Relaxed structures: Ba2TiSnO6

In Ba2TiSnO6, every Ti atom was replaced by Zr or Hf. Each began in the structure of Ba2TiSnO6, and the atoms and the lattice relaxed within its symmetry.

Ba2ZrSnO6 (Fm-3m), relaxed in LDA (VASP):
{"group": "Fm-3m", "cell": {"a": 8.255}, "sites": [["Ba", "8c", 0.25, 0.25, 0.25], ["O", "24e", 0, 0, 0.2492], ["Sn", "4a", 0, 0, 0], ["Zr", "4b", 0, 0, 0.5]]}
